Relaxed structures: BaZrTe3

In BaZrTe3, every Ba atom was replaced by Ca, Sr or Pb. Each began in the structure of BaZrTe3, and the atoms and the lattice relaxed within its symmetry.

SrZrTe3 (P63/mmc), held on the lattice of BaZrTe3, relaxed in PBE (GPAW):
{"group": "P6_3/mmc", "cell": {"a": 7.79, "c": 6.638}, "sites": [["Sr", "2d", "1/3", "2/3", 0.75], ["Te", "6h", 0.1772, 0.3543, 0.25], ["Zr", "2a", 0, 0, 0]]}
